Relaxed structures: HfPt2S6

Sheets with different numbers of (001) layers were taken from layered HfPt2S6, stacked as in the bulk. Indices refer to the conventional cell of the ordered crystal (C2/m). On the hexagonal axes of the simpler crystal in which Hf and Pt aren't told apart, (001) is of the type {0001}. Each sheet stands free in vacuum, and its atoms and in-plane lattice relaxed.

A sheet of HfPt2S6 (C2/m), 1 layer, relaxed in PBE+D3(BJ):
9
Lattice="9.0657 -0.001 0 -0.702 3.4988 0 0 0 15.9945" pbc="T T F"
S 7.375 3.3 6.501
S 1.73 2.167 6.578
S 4.867 0.976 6.755
Pt 2.88 0.578 7.986
Hf -0.351 1.749 7.997
Pt 5.483 2.92 8.008
S 3.497 2.521 9.24
S 6.634 1.331 9.417
S 0.988 0.198 9.493

A sheet of HfPt2S6 (C2/m), 2 layers, relaxed in PBE+D3(BJ):
18
Lattice="9.0846 0.0012 0 -0.7026 3.5019 0 0 0 21.4516" pbc="T T F"
S 7.393 3.305 6.399
S 1.753 2.173 6.723
S 4.939 0.991 6.81
Hf 8.588 1.723 7.944
Pt 5.579 2.941 8.046
Pt 2.96 0.594 8.07
S 3.602 2.544 9.3
S 0.972 0.195 9.384
S 6.685 1.341 9.502
S 1.55 2.132 11.949
S 7.262 3.279 12.067
S 4.633 0.929 12.152
Pt 2.655 0.533 13.406
Pt 5.275 2.88 13.382
Hf 8.731 1.752 13.508
S 3.295 2.483 14.641
S 6.482 1.3 14.728
S 0.842 0.169 15.053
